Relaxed structures: Ti5In4Al

Films of Ti5In4Al were cut with (110) or (101) faces. Each has the bulk's composition, and bare surfaces. Indices refer to the conventional cell of the ordered crystal (P4/mmm). On the tetragonal axes of the simpler crystal in which Al and In aren't told apart, (110) is of the type {110} and (101) is of the type {501}. The in-plane lattice was held at the bulk's, and all atoms relaxed.

The (110) surface of Ti5In4Al (P4/mmm), 8.3 Å film, relaxed in r2SCAN:
40
Lattice="21.0654 0 0 0 4.1738 0 0 0 19.2106" pbc="T T F"
In 2.13 0 6.266
In 6.426 0 6.331
In 14.64 0 6.331
In 18.935 0 6.266
Ti 0 2.087 6.549
Al 10.533 0 6.633
Ti 4.263 2.087 6.583
Ti 16.802 2.087 6.583
Ti 8.61 2.087 6.653
Ti 12.456 2.087 6.653
Ti 0 0 8.546
In 2.118 2.087 8.515
In 6.388 2.087 8.529
In 14.677 2.087 8.529
In 18.948 2.087 8.515
Ti 4.223 0 8.559
Ti 8.595 0 8.611
Ti 12.47 0 8.611
Ti 16.842 0 8.559
Al 10.533 2.087 8.584
Al 10.533 0 10.627
Ti 8.595 2.087 10.599
Ti 12.47 2.087 10.599
In 2.118 0 10.696
In 6.388 0 10.681
In 14.677 0 10.681
In 18.948 0 10.696
Ti 0 2.087 10.665
Ti 4.223 2.087 10.652
Ti 16.842 2.087 10.652
Ti 4.263 0 12.627
Ti 8.61 0 12.558
Ti 12.456 0 12.558
Ti 16.802 0 12.627
Al 10.533 2.087 12.578
Ti 0 0 12.662
In 2.13 2.087 12.945
In 6.426 2.087 12.88
In 14.64 2.087 12.88
In 18.935 2.087 12.945

The (110) surface of Ti5In4Al (P4/mmm), 8.3 Å film, relaxed in PBEsol:
40
Lattice="20.8666 0 0 0 4.1402 0 0 0 19.2106" pbc="T T F"
In 2.111 0 6.296
In 18.756 0 6.296
In 6.361 0 6.351
In 14.506 0 6.351
Al 10.433 0 6.634
Ti 0 2.07 6.583
Ti 4.224 2.07 6.614
Ti 16.643 2.07 6.614
Ti 8.516 2.07 6.679
Ti 12.351 2.07 6.679
In 2.098 2.07 8.528
In 6.328 2.07 8.543
In 14.539 2.07 8.543
In 18.768 2.07 8.528
Ti 0 0 8.563
Ti 4.19 0 8.575
Ti 8.503 0 8.62
Ti 12.363 0 8.62
Ti 16.677 0 8.575
Al 10.433 2.07 8.592
Al 10.433 0 10.618
Ti 0 2.07 10.647
Ti 4.19 2.07 10.636
Ti 8.503 2.07 10.591
Ti 12.363 2.07 10.591
Ti 16.677 2.07 10.636
In 2.098 0 10.683
In 6.328 0 10.668
In 14.539 0 10.668
In 18.768 0 10.683
Ti 8.516 0 12.532
Ti 12.351 0 12.532
Ti 0 0 12.627
Ti 4.224 0 12.596
Ti 16.643 0 12.596
Al 10.433 2.07 12.576
In 2.111 2.07 12.915
In 6.361 2.07 12.86
In 14.506 2.07 12.86
In 18.756 2.07 12.915

The (101) surface of Ti5In4Al (P4/mmm), 8.7 Å film, relaxed in r2SCAN:
30
Lattice="21.2712 0 0 0 2.9513 0 0 0 21.1754" pbc="T T F"
Ti 11.85 0 6.645
In 2.139 1.476 6.757
Ti 16.572 0 7.048
In 6.099 1.476 7.338
Al 9.849 1.476 7.739
In 14.151 1.476 7.698
Ti 21.181 0 7.909
In 18.69 1.476 8.404
Ti 3.909 0 8.661
Ti 7.953 0 9.129
Ti 11.786 0 9.234
Ti 16.195 0 9.603
In 1.605 1.476 9.761
In 5.744 1.476 10.401
Ti 20.45 0 10.588
Al 9.814 1.476 10.588
In 13.885 1.476 10.775
In 18.023 1.476 11.414
Ti 3.434 0 11.572
Ti 7.842 0 11.942
Ti 11.675 0 12.046
Ti 15.72 0 12.514
In 0.939 1.476 12.772
Ti 19.719 0 13.266
Al 9.779 1.476 13.436
In 5.477 1.476 13.477
In 13.53 1.476 13.838
Ti 3.057 0 14.127
In 17.49 1.476 14.418
Ti 7.778 0 14.53

The (101) surface of Ti5In4Al (P4/mmm), 8.7 Å film, relaxed in PBEsol:
30
Lattice="21.071 0 0 0 2.9276 0 0 0 21.1754" pbc="T T F"
Ti 11.691 0 6.645
In 2.186 1.464 6.83
Ti 16.422 0 7.063
In 6.05 1.464 7.407
Al 9.68 1.464 7.719
In 13.997 1.464 7.667
Ti 21.02 0 7.953
In 18.537 1.464 8.401
Ti 3.896 0 8.754
Ti 7.859 0 9.2
Ti 11.65 0 9.197
Ti 16.041 0 9.566
In 1.604 1.464 9.808
In 5.697 1.464 10.48
Ti 20.257 0 10.588
Al 9.722 1.464 10.588
In 13.746 1.464 10.696
In 17.84 1.464 11.367
Ti 3.402 0 11.609
Ti 7.793 0 11.979
Ti 11.585 0 11.975
Ti 15.548 0 12.422
In 0.907 1.464 12.774
Ti 19.494 0 13.222
In 5.446 1.464 13.509
Al 9.764 1.464 13.457
In 13.394 1.464 13.768
Ti 3.022 0 14.113
In 17.258 1.464 14.346
Ti 7.753 0 14.53
